Relaxed structures: ReRu

Films of ReRu with (10-10) faces were cut to different thicknesses. Each has the bulk's composition, and bare surfaces. The in-plane lattice was held at the bulk's, and all atoms relaxed.

ReRu (P-3m1), relaxed in PBE (Quantum ESPRESSO):
{"group": "P-3m1", "cell": {"a": 2.749, "c": 8.777}, "sites": [["Re", "2d", "1/3", "2/3", 0.1311], ["Ru", "2d", "1/3", "2/3", 0.6245]]}

The (10-10) surface of ReRu (P-3m1), 4.8 Å film, relaxed in PBE (Quantum ESPRESSO):
8
Lattice="2.7488 0 0 0 8.7766 0 0 0 16.1743" pbc="T T F"
Re 1.374 7.672 6.632
Ru 1.374 3.282 6.666
Re 0 1.118 7.288
Ru 0 5.526 7.302
Ru 0 3.251 8.872
Re 0 7.658 8.887
Re 1.374 1.105 9.543
Ru 1.374 5.494 9.508

The (10-10) surface of ReRu (P-3m1), 7.1 Å film, relaxed in PBE (Quantum ESPRESSO):
12
Lattice="2.7488 0 0 0 8.7766 0 0 0 18.5551" pbc="T T F"
Ru 1.374 3.302 6.635
Re 1.374 7.662 6.604
Re 0 1.125 7.268
Ru 0 5.523 7.297
Ru 0 3.273 8.876
Re 0 7.649 8.88
Re 1.374 1.127 9.676
Ru 1.374 5.504 9.679
Ru 1.374 3.254 11.258
Re 1.374 7.651 11.287
Ru 0 5.474 11.92
Re 0 1.115 11.951

The (10-10) surface of ReRu (P-3m1), 9.5 Å film, relaxed in PBE (Quantum ESPRESSO):
16
Lattice="2.7488 0 0 0 8.7766 0 0 0 20.9358" pbc="T T F"
Ru 1.374 3.292 6.618
Re 1.374 7.663 6.605
Re 0 1.127 7.298
Ru 0 5.522 7.312
Ru 0 3.283 8.862
Re 0 7.639 8.873
Re 1.374 1.136 9.653
Ru 1.374 5.491 9.665
Ru 1.374 3.286 11.27
Re 1.374 7.64 11.283
Re 0 1.138 12.063
Ru 0 5.494 12.074
Ru 0 3.255 13.624
Re 0 7.65 13.638
Re 1.374 1.113 14.331
Ru 1.374 5.484 14.317
